Relaxed structures: SrMg3La2

Films of SrMg3La2 were cut with (110) or (101) faces. Each has the bulk's composition, and bare surfaces. Indices refer to the conventional cell of the ordered crystal (P4/mmm). The in-plane lattice was held at the bulk's, and all atoms relaxed.

The (101) surface of SrMg3La2 (P4/mmm), 15.1 Å film, relaxed in r2SCAN (VASP):
24
Lattice="12.8458 0 0 0 4.0438 0 0 0 26.9152" pbc="T T F"
Mg 1.786 2.022 6.64
La 7.424 0 6.886
Sr 11.6 0 7.556
Mg 4.801 2.022 7.668
Mg 9.002 2.022 9.018
La 2.549 0 9.196
La 6.355 0 10.116
Mg 12.83 2.022 10.293
Sr 10.274 0 11.595
Mg 3.986 2.022 11.618
Mg 7.445 2.022 12.715
La 1.392 0 12.803
La 5.061 0 14.112
Mg 11.854 2.022 14.2
Sr 9.025 0 15.32
Mg 2.468 2.022 15.297
Mg 6.469 2.022 16.622
La 0.099 0 16.799
La 3.904 0 17.719
Mg 10.297 2.022 17.897
Mg 1.653 2.022 19.247
Sr 7.699 0 19.359
La 11.875 0 20.029
Mg 4.667 2.022 20.275

The (101) surface of SrMg3La2 (P4/mmm), 15.1 Å film, relaxed in PBEsol (VASP):
24
Lattice="12.6086 0 0 0 3.9775 0 0 0 26.9152" pbc="T T F"
Mg 1.728 1.989 6.733
La 7.315 0 6.961
Sr 11.351 0 7.631
Mg 4.729 1.989 7.747
Mg 8.812 1.989 9.123
La 2.502 0 9.261
La 6.208 0 10.179
Mg 12.599 1.989 10.314
Sr 10.108 0 11.631
Mg 3.881 1.989 11.656
Mg 7.333 1.989 12.701
La 1.339 0 12.816
La 4.995 0 14.1
Mg 11.61 1.989 14.214
Sr 8.835 0 15.284
Mg 2.453 1.989 15.259
Mg 6.343 1.989 16.601
La 0.126 0 16.736
La 3.832 0 17.654
Mg 10.131 1.989 17.792
Mg 1.605 1.989 19.168
Sr 7.591 0 19.284
La 11.628 0 19.954
Mg 4.606 1.989 20.182
